Relaxed structures: Nb2MoSe6

One point defect at a time was put into Nb2MoSe6: Nb-on-Mo antisite; Nb interstitial. The perfect cell has 36 atoms. Its lattice was held, and the atoms relaxed.

Nb2MoSe6 (P-1), relaxed in r2SCAN+D3(BJ):
{"group": "P-1", "cell": {"a": 3.439, "b": 7.484, "c": 8.345, "alpha": 69.55, "beta": 78.11, "gamma": 90.0}, "sites": [["Mo", "1a", 0, 0, 0], ["Nb", "2i", 0.3524, 0.7083, 0.2944], ["Se", "2i", 0.1685, 0.0627, 0.6634], ["Se", "2i", 0.1725, 0.5697, 0.6549], ["Se", "2i", 0.4896, 0.2498, 0.0207]]}

Nb2MoSe6 (P-1), relaxed in rVV10:
{"group": "P-1", "cell": {"a": 3.48, "b": 7.576, "c": 8.435, "alpha": 110.12, "beta": 101.9, "gamma": 90.0}, "sites": [["Mo", "1a", 0, 0, 0], ["Nb", "2i", 0.3542, 0.7098, 0.7074], ["Se", "2i", 0.169, 0.0614, 0.3384], ["Se", "2i", 0.1724, 0.5702, 0.3445], ["Se", "2i", 0.4884, 0.2512, 0.9768]]}

A neutral Nb-on-Mo antisite in Nb2MoSe6 (P-1), 36-atom cell, relaxed in r2SCAN+D3(BJ):
{"group": "P-1", "cell": {"a": 9.056, "b": 9.659, "c": 10.165, "alpha": 82.0, "beta": 75.95, "gamma": 65.7}, "sites": [["Mo", "1h", 0.5, 0.5, 0.5], ["Mo", "2i", 0.2663, 0.7349, 0.7362], ["Nb", "1a", 0, 0, 0], ["Nb", "2i", 0.1172, 0.5879, 0.5889], ["Nb", "2i", 0.1405, 0.1597, 0.1609], ["Nb", "2i", 0.3609, 0.3431, 0.3442], ["Nb", "2i", 0.4046, 0.9013, 0.9023], ["Se", "2i", 0.0124, 0.0053, 0.7409], ["Se", "2i", 0.0835, 0.5715, 0.3408], ["Se", "2i", 0.094, 0.5713, 0.8416], ["Se", "2i", 0.1623, 0.1828, 0.4096], ["Se", "2i", 0.1652, 0.1732, 0.9071], ["Se", "2i", 0.2474, 0.7383, 0.9998], ["Se", "2i", 0.2583, 0.7638, 0.4876], ["Se", "2i", 0.331, 0.3292, 0.0914], ["Se", "2i", 0.3428, 0.3202, 0.596], ["Se", "2i", 0.4121, 0.9252, 0.652], ["Se", "2i", 0.4143, 0.9279, 0.1587], ["Se", "2i", 0.4983, 0.4804, 0.7576]]}

A neutral Nb-on-Mo antisite in Nb2MoSe6 (P-1), 36-atom cell, relaxed in rVV10:
{"group": "P-1", "cell": {"a": 9.197, "b": 9.766, "c": 10.288, "alpha": 81.79, "beta": 75.75, "gamma": 65.63}, "sites": [["Mo", "1h", 0.5, 0.5, 0.5], ["Mo", "2i", 0.265, 0.7353, 0.7362], ["Nb", "1a", 0, 0, 0], ["Nb", "2i", 0.1203, 0.5858, 0.5866], ["Nb", "2i", 0.1333, 0.1646, 0.1643], ["Nb", "2i", 0.3644, 0.3416, 0.3413], ["Nb", "2i", 0.392, 0.9067, 0.9068], ["Se", "2i", 0.0127, 0.0075, 0.7395], ["Se", "2i", 0.0827, 0.5732, 0.3411], ["Se", "2i", 0.0947, 0.5676, 0.8426], ["Se", "2i", 0.1634, 0.1778, 0.9063], ["Se", "2i", 0.1636, 0.181, 0.4095], ["Se", "2i", 0.2454, 0.7347, 0.0028], ["Se", "2i", 0.2584, 0.7659, 0.4858], ["Se", "2i", 0.3328, 0.3267, 0.0924], ["Se", "2i", 0.3426, 0.3185, 0.5967], ["Se", "2i", 0.4116, 0.9267, 0.6515], ["Se", "2i", 0.4142, 0.9296, 0.1573], ["Se", "2i", 0.4971, 0.4787, 0.7596]]}

A neutral Nb interstitial in Nb2MoSe6 (P-1), 36-atom cell, relaxed in r2SCAN+D3(BJ):
{"group": "P-1", "cell": {"a": 9.056, "b": 9.659, "c": 10.165, "alpha": 82.0, "beta": 75.95, "gamma": 65.7}, "sites": [["Mo", "1a", 0, 0, 0], ["Mo", "1h", 0.5, 0.5, 0.5], ["Mo", "2i", 0.2731, 0.7351, 0.7662], ["Nb", "1e", 0.5, 0.5, 0], ["Nb", "2i", 0.1231, 0.5803, 0.5844], ["Nb", "2i", 0.1285, 0.1581, 0.1584], ["Nb", "2i", 0.3721, 0.3435, 0.3278], ["Nb", "2i", 0.3849, 0.9004, 0.9126], ["Se", "2i", 0.0219, 0.0017, 0.7408], ["Se", "2i", 0.0827, 0.5771, 0.3442], ["Se", "2i", 0.0906, 0.5718, 0.8436], ["Se", "2i", 0.1683, 0.171, 0.9025], ["Se", "2i", 0.1685, 0.1893, 0.3955], ["Se", "2i", 0.2261, 0.7347, 0.0292], ["Se", "2i", 0.2557, 0.7626, 0.5047], ["Se", "2i", 0.331, 0.3318, 0.083], ["Se", "2i", 0.3436, 0.316, 0.5857], ["Se", "2i", 0.4119, 0.9226, 0.6588], ["Se", "2i", 0.4138, 0.9392, 0.1561], ["Se", "2i", 0.4983, 0.4602, 0.7558]]}

A neutral Nb interstitial in Nb2MoSe6 (P-1), 36-atom cell, relaxed in rVV10:
{"group": "P-1", "cell": {"a": 9.197, "b": 9.766, "c": 10.288, "alpha": 81.79, "beta": 75.75, "gamma": 65.63}, "sites": [["Mo", "1a", 0, 0, 0], ["Mo", "1h", 0.5, 0.5, 0.5], ["Mo", "2i", 0.2688, 0.7348, 0.764], ["Nb", "1e", 0.5, 0.5, 0], ["Nb", "2i", 0.1244, 0.5822, 0.5874], ["Nb", "2i", 0.1262, 0.1582, 0.1592], ["Nb", "2i", 0.372, 0.345, 0.3295], ["Nb", "2i", 0.382, 0.9014, 0.9137], ["Se", "2i", 0.0211, 0.0053, 0.7387], ["Se", "2i", 0.0821, 0.5769, 0.345], ["Se", "2i", 0.0899, 0.5687, 0.8463], ["Se", "2i", 0.1679, 0.1733, 0.9017], ["Se", "2i", 0.1682, 0.1877, 0.3973], ["Se", "2i", 0.2245, 0.7331, 0.0307], ["Se", "2i", 0.2557, 0.7658, 0.5016], ["Se", "2i", 0.3318, 0.3301, 0.0844], ["Se", "2i", 0.3431, 0.3145, 0.5876], ["Se", "2i", 0.4112, 0.9234, 0.6584], ["Se", "2i", 0.414, 0.9383, 0.1571], ["Se", "2i", 0.4986, 0.4573, 0.7563]]}
